TaIrRuAl (R3m)

This crystal was modelled from TaIrCoAl (F-43m) by replacing Co by Ru.

The DFT code relaxed the cell in PBEsol, with the DFT code's soft PAW datasets, plane waves to 420 eV, Gaussian smearing of 0.1 eV. A copy was also relaxed with the hybrid HSE06, the machine-learned potential MACE-MPA-0 and r2SCAN.

Computing times, on virtual CPUs of a shared Intel Xeon server
Method | k-points | One run
PBEsol | 9×9×9 | 2.3 min on 1 CPU
r2SCAN | 9×9×9 | 2 min on 1 CPU
HSE06 | 9×9×9 | 2.6 min on 12 CPUs
HISS | 9×9×9 | 2.8 min on 12 CPUs
MACE-MPA-0 | n/a | under 1 s on 1 CPU
One run is the wall time to compute the 8-atom cell from scratch, at fixed geometry with those k-points, plus any analysis of its bands, orbitals and charges, which differs between methods.

To within 0.02 Å, the relaxed crystal has the higher symmetry F-43m. A machine-learned potential finds that this structure, once disturbed, distorts and gains at least 57 meV per atom. In a test of crystals so near a higher symmetry, about one in twenty had stopped over 1 meV per atom short of its minimum. HSE06 tends to make a metal's bands too wide and its moments too large, so a GGA is often nearer to measurement. The density of states is a broadened average over interpolated bands, and can be 20% or more from the value at the Fermi level itself.

The crystal is trigonal (R3m). Its 8-atom cell in fractional coordinates:
a, b, c = 4.361, 4.361, 7.553 Å; α, β, γ = 73.22°, 106.78°, 120°
Al 0.25 0.75 0.75
Al 0.75 0.25 0.25
Ru 0.875 0.125 0.6251
Ru 0.375 0.625 0.1251
Ta 0 0 0
Ta 0.5 0.5 0.5
Ir 0.625 0.375 0.8749
Ir 0.125 0.875 0.3749

At 0 K, PBEsol finds no imaginary vibration at the zone centre.

Formation energy (eV/atom): PBEsol gives −0.623, HSE06 gives −0.834, MACE-MPA-0 gives −0.704, r2SCAN gives −0.720
Volume per atom (Å³): PBEsol gives 14.66, HSE06 gives 14.69, MACE-MPA-0 gives 14.79, r2SCAN gives 14.82
Bulk modulus (GPa): MACE-MPA-0 gives 278
Density of states within 0.4 eV of E_F (states/eV per atom): PBEsol gives 0.90, HSE06 gives 0.73, r2SCAN gives 0.89

It has no band gap in PBEsol, and the states at the Fermi level are mainly Ru d and Ir d. It has none in HSE06 or HISS either.